Relaxed structures: Ca2CuO2Cl2

Films of Ca2CuO2Cl2 with (100) faces were cut to different thicknesses. Each has the bulk's composition, and bare surfaces. The in-plane lattice was held at the bulk's, and all atoms relaxed.

Ca2CuO2Cl2 (I4/mmm), relaxed in LDA (VASP):
{"group": "I4/mmm", "cell": {"a": 3.786, "c": 14.537}, "sites": [["Ca", "4e", 0, 0, 0.3941], ["Cl", "4e", 0, 0, 0.1847], ["Cu", "2a", 0, 0, 0], ["O", "4c", 0, 0.5, 0]]}

The (100) surface of Ca2CuO2Cl2 (I4/mmm), 3.8 Å film, relaxed in LDA (VASP):
14
Lattice="14.5368 0 0 0 3.7861 0 0 0 14.893" pbc="T T F"
O 7.268 0 5.724
Cu 7.268 1.893 5.688
Cl 4.107 1.893 6.075
Cl 10.43 1.893 6.075
O 0 0 7.311
Ca 5.644 0 7.285
Ca 8.892 0 7.285
Ca 1.624 1.893 7.608
O 7.268 1.893 7.582
Ca 12.913 1.893 7.608
Cl 3.162 0 8.818
Cl 11.375 0 8.818
Cu 0 0 9.205
O 0 1.893 9.169

The (100) surface of Ca2CuO2Cl2 (I4/mmm), 5.7 Å film, relaxed in LDA (VASP):
21
Lattice="14.5368 0 0 0 3.7861 0 0 0 16.7861" pbc="T T F"
O 0 0 6.406
Cl 4.312 1.893 6.456
Cu 7.268 1.893 6.51
Cl 10.225 1.893 6.456
O 7.268 0 6.616
Ca 1.57 1.893 6.656
Ca 12.967 1.893 6.656
Cu 0 0 8.393
Cl 2.578 0 8.393
Ca 5.689 0 8.393
Ca 8.848 0 8.393
Cl 11.958 0 8.393
O 0 1.893 8.393
O 7.268 1.893 8.393
Ca 1.57 1.893 10.13
Ca 12.967 1.893 10.13
O 7.268 0 10.17
Cl 4.312 1.893 10.33
Cu 7.268 1.893 10.276
Cl 10.225 1.893 10.33
O 0 0 10.38

The (100) surface of Ca2CuO2Cl2 (I4/mmm), 7.6 Å film, relaxed in LDA (VASP):
28
Lattice="14.5368 0 0 0 3.7861 0 0 0 18.6791" pbc="T T F"
Cu 7.268 1.893 6.083
O 7.268 0 6.189
Cl 4.213 1.893 6.373
Cl 10.324 1.893 6.373
O 0 0 6.804
Ca 1.538 1.893 7.069
Ca 12.999 1.893 7.069
Ca 5.703 0 7.854
Ca 8.833 0 7.854
O 7.268 1.893 8.026
Cl 2.587 0 8.718
Cl 11.95 0 8.718
Cu 0 0 8.774
O 0 1.893 8.788
O 7.268 0 9.892
Cu 7.268 1.893 9.905
Cl 4.681 1.893 9.961
Cl 9.856 1.893 9.961
O 0 0 10.654
Ca 1.565 1.893 10.825
Ca 12.972 1.893 10.825
Ca 5.731 0 11.61
Ca 8.806 0 11.61
O 7.268 1.893 11.875
Cl 3.055 0 12.306
Cl 11.481 0 12.306
O 0 1.893 12.49
Cu 0 0 12.596

The (100) surface of Ca2CuO2Cl2 (I4/mmm), 9.5 Å film, relaxed in LDA (VASP):
35
Lattice="14.5368 0 0 0 3.7861 0 0 0 20.5722" pbc="T T F"
O 0 0 6.419
Cl 4.344 1.893 6.456
Cu 7.268 1.893 6.487
Cl 10.193 1.893 6.456
O 7.268 0 6.612
Ca 1.581 1.893 6.724
Ca 12.956 1.893 6.724
Ca 5.708 0 8.274
Ca 8.829 0 8.274
Cu 0 0 8.37
O 0 1.893 8.398
O 7.268 1.893 8.404
Cl 2.625 0 8.475
Cl 11.912 0 8.475
O 0 0 10.286
O 7.268 0 10.286
Ca 1.547 1.893 10.286
Cl 4.566 1.893 10.286
Cu 7.268 1.893 10.286
Cl 9.97 1.893 10.286
Ca 12.99 1.893 10.286
Cl 2.625 0 12.098
Cl 11.912 0 12.098
Cu 0 0 12.202
O 0 1.893 12.174
O 7.268 1.893 12.168
Ca 5.708 0 12.298
Ca 8.829 0 12.298
Ca 1.581 1.893 13.848
Ca 12.956 1.893 13.848
O 7.268 0 13.96
Cl 4.344 1.893 14.116
Cu 7.268 1.893 14.086
Cl 10.193 1.893 14.116
O 0 0 14.154
